Relaxed structures: Cs3KAg2Bi2

In Cs3KAg2Bi2, every Bi atom was replaced by As or Sb. Each began in the structure of Cs3KAg2Bi2, and the atoms and the lattice relaxed within its symmetry.

Cs3KAg2Bi2 (Pm), relaxed in PBE (VASP):
{"group": "Pm", "cell": {"a": 7.021, "b": 6.945, "c": 7.545, "beta": 107.06}, "sites": [["Ag", "2c", 0.505, 0.2549, 0.4936], ["Bi", "1a", 0.7302, 0, 0.7638], ["Bi", "1b", 0.2528, 0.5, 0.2323], ["Cs", "1a", 0.9733, 0, 0.3375], ["Cs", "1b", 0.0351, 0.5, 0.6695], ["Cs", "1b", 0.6784, 0.5, 0.9958], ["K", "1a", 0.3201, 0, 0.0137]]}
